Relaxed structures: Li2VO2F

The outermost plane of V on both faces of a (100) film of Li2VO2F was replaced by Mn, Fe or Ni. The film has 24 atoms in its cell. They relaxed, at the in-plane lattice that an earlier step gave it.

A (100) film of Li2VO2F, about 9 Å thick (on the ordered crystal's own axes), relaxed in PBEsol:
24
Lattice="8.1823 0 0 0 2.7596 0 0 0 20.5059" pbc="T T F"
O 2.027 0 6.52
F 6.605 0 6.477
V 0.365 0 6.766
Li 3.99 0 6.919
Li 6.324 1.38 7.983
O 0.218 1.38 8.087
Li 2.225 1.38 8.11
O 4.305 1.38 8.169
Li 0.297 0 9.533
O 2.247 0 9.526
F 6.398 0 9.478
V 4.211 0 9.636
V 2.67 1.38 10.87
F 0.483 1.38 11.028
O 4.634 1.38 10.98
Li 6.584 1.38 10.973
O 2.576 0 12.337
Li 4.656 0 12.396
O 6.663 0 12.419
Li 0.557 0 12.523
Li 2.891 1.38 13.587
V 6.516 1.38 13.74
F 0.276 1.38 14.029
O 4.854 1.38 13.986

A (100) film of Li2VO2F, about 9 Å thick (on the ordered crystal's own axes), with Mn for the outermost V, spin-polarized, relaxed in PBEsol:
24
Lattice="8.1823 0 0 0 2.7596 0 0 0 20.5416" pbc="T T F"
O 2.118 0 6.623
F 6.595 0 6.604
Mn 0.387 0 6.764
Li 3.988 0 6.894
O 0.212 1.38 8.025
Li 2.234 1.38 8.011
Li 6.369 1.38 7.95
O 4.356 1.38 8.229
Li 0.295 0 9.522
O 2.281 0 9.562
V 4.231 0 9.634
F 6.406 0 9.557
V 2.65 1.38 10.908
F 0.475 1.38 10.984
O 4.6 1.38 10.979
Li 6.586 1.38 11.019
O 2.525 0 12.312
Li 4.647 0 12.531
O 6.67 0 12.516
Li 0.513 0 12.591
Li 2.893 1.38 13.647
Mn 6.494 1.38 13.777
F 0.286 1.38 13.937
O 4.763 1.38 13.918

A (100) film of Li2VO2F, about 9 Å thick (on the ordered crystal's own axes), with Fe for the outermost V, spin-polarized, relaxed in PBEsol:
24
Lattice="8.1823 0 0 0 2.7596 0 0 0 20.5416" pbc="T T F"
O 2.075 0 6.619
F 6.638 0 6.567
Fe 0.371 0 6.755
Li 3.95 0 6.906
Li 2.156 1.38 8.031
Li 6.415 1.38 7.96
O 0.215 1.38 8.1
O 4.344 1.38 8.219
Li 0.28 0 9.49
F 6.366 0 9.531
O 2.292 0 9.579
V 4.238 0 9.621
V 2.643 1.38 10.921
F 0.516 1.38 11.01
O 4.589 1.38 10.963
Li 6.601 1.38 11.052
O 2.537 0 12.323
O 6.666 0 12.442
Li 4.725 0 12.51
Li 0.466 0 12.581
Li 2.931 1.38 13.635
Fe 6.51 1.38 13.786
O 4.806 1.38 13.922
F 0.243 1.38 13.975

A (100) film of Li2VO2F, about 9 Å thick (on the ordered crystal's own axes), with Ni for the outermost V, spin-polarized, relaxed in PBEsol:
24
Lattice="8.1823 0 0 0 2.7596 0 0 0 20.5416" pbc="T T F"
Li 3.808 0 5.514
F 5.482 0 5.801
O 2.388 0 6.489
Li 6.063 1.38 6.804
Ni 0.688 0 6.885
O 7.87 1.38 7.525
Li 2.813 1.38 7.751
O 4.789 1.38 8.476
Li 7.945 0 9.129
O 2.609 0 9.452
V 4.514 0 9.692
F 6.413 0 10.211
F 0.468 1.38 10.33
V 2.368 1.38 10.85
O 4.273 1.38 11.09
Li 7.119 1.38 11.412
O 2.092 0 12.065
Li 4.068 0 12.79
O 7.193 0 13.016
Li 0.818 0 13.737
Ni 6.193 1.38 13.656
O 4.493 1.38 14.052
F 1.399 1.38 14.741
Li 3.073 1.38 15.028
